Relaxed structures: Al3NPAs

In Al3NPAs, every Al atom was replaced by B, Ga or In. Each began in the structure of Al3NPAs, and the atoms and the lattice relaxed within its symmetry.

Al3NPAs (P3m1), relaxed in PBEsol (our DFT code):
{"group": "P3m1", "cell": {"a": 3.65, "c": 9.118}, "sites": [["Al", "1a", 0, 0, 0.7031], ["Al", "1b", "1/3", "2/3", 0.9633], ["Al", "1c", "2/3", "1/3", 0.3429], ["As", "1b", "1/3", "2/3", 0.2295], ["N", "1a", 0, 0, 0.9107], ["P", "1c", "2/3", "1/3", 0.6004]]}

Al3NPAs (P3m1), relaxed in LDA (CP2K):
{"group": "P3m1", "cell": {"a": 3.625, "c": 9.036}, "sites": [["Al", "1a", 0, 0, 0.7025], ["Al", "1b", "1/3", "2/3", 0.9638], ["Al", "1c", "2/3", "1/3", 0.3427], ["As", "1b", "1/3", "2/3", 0.2305], ["N", "1a", 0, 0, 0.9101], ["P", "1c", "2/3", "1/3", 0.6005]]}

B3NPAs (P3m1), unstable to distortion according to a learned potential, relaxed in PBEsol (our DFT code):
{"group": "P3m1", "cell": {"a": 3.083, "c": 7.553}, "sites": [["As", "1b", "1/3", "2/3", 0.2397], ["B", "1a", 0, 0, 0.695], ["B", "1b", "1/3", "2/3", 0.9685], ["B", "1c", "2/3", "1/3", 0.344], ["N", "1a", 0, 0, 0.9039], ["P", "1c", "2/3", "1/3", 0.599]]}

Ga3NPAs (P3m1), relaxed in PBEsol (our DFT code):
{"group": "P3m1", "cell": {"a": 3.684, "c": 9.126}, "sites": [["As", "1b", "1/3", "2/3", 0.234], ["Ga", "1a", 0, 0, 0.6965], ["Ga", "1b", "1/3", "2/3", 0.9655], ["Ga", "1c", "2/3", "1/3", 0.3446], ["N", "1a", 0, 0, 0.9105], ["P", "1c", "2/3", "1/3", 0.599]]}

In3NPAs (P3m1), relaxed in PBEsol (our DFT code):
{"group": "P3m1", "cell": {"a": 3.977, "c": 9.946}, "sites": [["As", "1b", "1/3", "2/3", 0.2321], ["In", "1a", 0, 0, 0.696], ["In", "1b", "1/3", "2/3", 0.9663], ["In", "1c", "2/3", "1/3", 0.3448], ["N", "1a", 0, 0, 0.9136], ["P", "1c", "2/3", "1/3", 0.5973]]}

In3NPAs (P3m1), relaxed in LDA (CP2K):
{"group": "P3m1", "cell": {"a": 3.952, "c": 9.887}, "sites": [["As", "1b", "1/3", "2/3", 0.2321], ["In", "1a", 0, 0, 0.6957], ["In", "1b", "1/3", "2/3", 0.9665], ["In", "1c", "2/3", "1/3", 0.3446], ["N", "1a", 0, 0, 0.9138], ["P", "1c", "2/3", "1/3", 0.5972]]}

Ga3NPAs (P3m1), held on the lattice of Al3NPAs, relaxed in PBEsol (our DFT code):
{"group": "P3m1", "cell": {"a": 3.652, "c": 9.112}, "sites": [["As", "1b", "1/3", "2/3", 0.233], ["Ga", "1a", 0, 0, 0.697], ["Ga", "1b", "1/3", "2/3", 0.9654], ["Ga", "1c", "2/3", "1/3", 0.3451], ["N", "1a", 0, 0, 0.9109], ["P", "1c", "2/3", "1/3", 0.5986]]}
